Relaxed structures: Ag3AsS3

Biaxial strain was applied to Ag3AsS3 in the (0001) plane. Positive strain is tensile. The atoms and the rest of the lattice relaxed, so that the only stress is the imposed one.

Ag3AsS3 (R3c), -1.2% biaxial strain in the (0001) plane, relaxed in r2SCAN (VASP):
{"group": "R3c", "cell": {"a": 10.588, "c": 9.354}, "sites": [["Ag", "18b", 0.042, 0.4193, 0.0148], ["As", "6a", 0, 0, 0.1322], ["S", "18b", 0.2165, 0.4492, 0.6805]]}

Ag3AsS3 (R3c), -1.2% biaxial strain in the (0001) plane, relaxed in PBE (VASP):
{"group": "R3c", "cell": {"a": 10.613, "c": 9.781}, "sites": [["Ag", "18b", 0.0392, 0.4142, 0.0157], ["As", "6a", 0, 0, 0.1276], ["S", "18b", 0.2203, 0.1083, 0.0145]]}

Ag3AsS3 (R3c), -2.4% biaxial strain in the (0001) plane, relaxed in r2SCAN (VASP):
{"group": "R3c", "cell": {"a": 10.459, "c": 9.562}, "sites": [["Ag", "18b", 0.0438, 0.2872, 0.3472], ["As", "6a", 0, 0, 0.1316], ["S", "18b", 0.2154, 0.4474, 0.6816]]}

Ag3AsS3 (R3c), -2.4% biaxial strain in the (0001) plane, relaxed in PBE (VASP):
{"group": "R3c", "cell": {"a": 10.484, "c": 9.967}, "sites": [["Ag", "18b", 0.0413, 0.2906, 0.3482], ["As", "6a", 0, 0, 0.1275], ["S", "18b", 0.2203, 0.4448, 0.682]]}

Ag3AsS3 (R3c), -3.6% biaxial strain in the (0001) plane, relaxed in r2SCAN (VASP):
{"group": "R3c", "cell": {"a": 10.331, "c": 9.769}, "sites": [["Ag", "18b", 0.0436, 0.2832, 0.3465], ["As", "6a", 0, 0, 0.131], ["S", "18b", 0.2143, 0.4455, 0.6826]]}

Ag3AsS3 (R3c), -3.6% biaxial strain in the (0001) plane, relaxed in PBE (VASP):
{"group": "R3c", "cell": {"a": 10.355, "c": 10.188}, "sites": [["Ag", "18b", 0.0405, 0.2872, 0.3476], ["As", "6a", 0, 0, 0.1266], ["S", "18b", 0.2196, 0.4427, 0.6829]]}

Ag3AsS3 (R3c), -3.6% biaxial strain in the (0001) plane, other dimensions held, relaxed in r2SCAN (VASP):
{"group": "R3c", "cell": {"a": 10.331, "c": 9.15}, "sites": [["Ag", "18b", 0.0464, 0.2804, 0.3448], ["As", "6a", 0, 0, 0.1405], ["S", "18b", 0.2071, 0.4484, 0.6811]]}

Ag3AsS3 (R3c), -3.6% biaxial strain in the (0001) plane, other dimensions held, relaxed in PBE (VASP):
{"group": "R3c", "cell": {"a": 10.355, "c": 9.573}, "sites": [["Ag", "18b", 0.0433, 0.2817, 0.3451], ["As", "6a", 0, 0, 0.1369], ["S", "18b", 0.2118, 0.4456, 0.682]]}
